Crystal record: Mg2RhNiSb2 (Ibam)

The starting structure is a calculated one from the Alexandria database (agm004755640).

Our DFT code relaxed the cell in r2SCAN, with our DFT code's soft PAW datasets, plane waves to 500 eV, Gaussian smearing of 0.1 eV. That geometry also served for the hybrid HSE06 (our DFT code). A copy was also relaxed with PBEsol (our DFT code) and the machine-learned potential MACE-MPA-0.

Computing times, on virtual CPUs of a shared AMD EPYC server
Method | k-points | One run
r2SCAN (our DFT code) | 8×8×8 | 2.5 min on 2 CPUs
r2SCAN (VASP) | 8×8×8 | not given
PBEsol (our DFT code) | 8×8×8 | 2.5 min on 1 CPU
r2SCAN (our DFT code, second run) | 8×8×8 | 71 s on 2 CPUs
HSE06 (our DFT code) | 8×8×8 | 95 s on 16 CPUs
HISS (our DFT code) | 8×8×8 | 2 min on 16 CPUs
MACE-MPA-0 | n/a | under 1 s on 1 CPU
PBEsol+DMFT (w2dynamics) | 6×6×6 | not given
One run is the wall time to compute the 12-atom cell from scratch, at fixed geometry with those k-points, plus any analysis of its bands, orbitals and charges, which differs between methods. DMFT's k-points and times are for primitive cells, which can have fewer atoms, and one run covers its bands and all the iterations of its loop.

The properties listed below are for a state with no moment on Ni. HSE06 tends to make a metal's bands too wide and its moments too large, so a GGA is often nearer to measurement. The density of states is a broadened average over interpolated bands, and can be 20% or more from the value at the Fermi level itself.

{"space_group": "Ibam (No. 72)", "abc_angstrom": [6.089, 12.407, 6.005], "angles": [90, 90, 90], "sites": [["Mg", "8j", 0.2559, 0.1393, 0], ["Ni", "4a", 0, 0, 0.25], ["Rh", "4b", 0, 0.5, 0.25], ["Sb", "8j", 0.2655, 0.3729, 0]]}

Formation energy (eV/atom): r2SCAN gives −0.464, PBEsol gives −0.440, MACE-MPA-0 gives −0.433
Volume per atom (Å³): r2SCAN gives 18.90, PBEsol gives 18.63, MACE-MPA-0 gives 19.41
Bulk modulus (GPa): PBEsol gives 85, MACE-MPA-0 gives 68
Density of states within 0.4 eV of E_F (states/eV per atom): r2SCAN gives 0.55, HSE06 gives 0.38, PBEsol gives 0.57
Shear modulus (GPa): PBEsol gives 31, MACE-MPA-0 gives 23
Debye temperature from elasticity (K): PBEsol gives 270, MACE-MPA-0 gives 233
Highest phonon at Γ (cm⁻¹): PBEsol gives 272, MACE-MPA-0 gives 238

It has no band gap in r2SCAN. It has none in HSE06 or HISS either. Dynamical mean-field theory (PBEsol+DMFT in w2dynamics; U = 8.5 eV and J = 0.93 eV on Ni d; U = 4.5 eV and J = 0.67 eV on Rh d; a static U of 2 eV on Sb p) describes the paramagnet at 600 K. Such results depend on U and J, and some true Mott insulators stay metals. The paramagnet is a Fermi liquid. It has a mass enhancement of 1.2 and no large unscreened d moment.

At 0 K, PBEsol finds no imaginary vibration at the zone centre.